Relaxed structures: NiSbTe4

One point defect at a time was put into NiSbTe4: Ni vacancy; Sb-on-Ni antisite; H interstitial. The perfect cell has 24 atoms. Its lattice was held, and the atoms relaxed.

NiSbTe4 (P2/m), relaxed in PBE (VASP):
{"group": "P2/m", "cell": {"a": 5.452, "b": 4.06, "c": 7.462, "beta": 92.23}, "sites": [["Ni", "1a", 0, 0, 0], ["Sb", "1f", 0, 0.5, 0.5], ["Te", "2m", 0.2923, 0, 0.2922], ["Te", "2n", 0.2571, 0.5, 0.8728]]}

A neutral Ni vacancy in NiSbTe4 (P2/m), 24-atom cell, relaxed in PBE (VASP):
{"group": "C2/m", "cell": {"a": 10.904, "b": 16.242, "c": 9.068, "beta": 124.69}, "sites": [["Ni", "2b", 0, 0.5, 0], ["Ni", "4g", 0, 0.2539, 0], ["Sb", "8j", 0.2448, 0.3726, 0.4999], ["Te", "4i", 0.0015, 0.5, 0.707], ["Te", "4i", 0.0025, 0, 0.3451], ["Te", "8j", 0.0055, 0.2503, 0.7027], ["Te", "8j", 0.1883, 0.3751, 0.1258], ["Te", "8j", 0.1906, 0.1321, 0.1266]]}

A neutral Sb-on-Ni antisite in NiSbTe4 (P2/m), 24-atom cell, relaxed in PBE (VASP):
{"group": "C2/m", "cell": {"a": 10.904, "b": 16.242, "c": 9.068, "beta": 124.69}, "sites": [["Ni", "2b", 0, 0.5, 0], ["Ni", "4g", 0, 0.2525, 0], ["Sb", "2a", 0, 0, 0], ["Sb", "8j", 0.2416, 0.3751, 0.4924], ["Te", "4i", 0.006, 0, 0.6742], ["Te", "4i", 0.0092, 0.5, 0.6809], ["Te", "8j", 0.0065, 0.2452, 0.3001], ["Te", "8j", 0.1818, 0.3797, 0.1188], ["Te", "8j", 0.2172, 0.1425, 0.1518]]}

A neutral H interstitial in NiSbTe4 (P2/m), 24-atom cell, relaxed in PBE (VASP):
25
Lattice="-5.1365 0 -7.4734 5.767 0 -7.437 -5.4517 -8.1209 -0.0182" pbc="T T T"
Te -0.716 -2.061 -13.931
Te -3.251 -4.06 -12.714
Sb -4.911 -6.097 -11.174
Sb 0.477 -2.011 -11.098
Te -6.609 -8.098 -9.622
Te -1.183 -4.06 -9.548
H -5.946 -4.06 -8.554
Te 1.777 -2.025 -8.353
Te -3.683 -6.05 -8.315
Te -3.683 -2.07 -8.315
Ni -5.089 -8.11 -7.414
Ni 0.356 -4.06 -7.398
Ni -5.089 -0.011 -7.414
Ni -5.009 -4.06 -7.283
Te -6.483 -6.06 -6.494
Te -1.056 -6.109 -6.44
Te -1.056 -2.012 -6.44
Te -3.575 -8.095 -5.209
Te -3.565 -4.06 -5.151
Te -3.575 -0.026 -5.209
Sb -5.29 -6.11 -3.661
Sb 0.226 -2.024 -3.701
Te -1.815 -4.06 -2.698
Te -1.472 -0.023 -2.149
Te -3.99 -6.096 -0.916
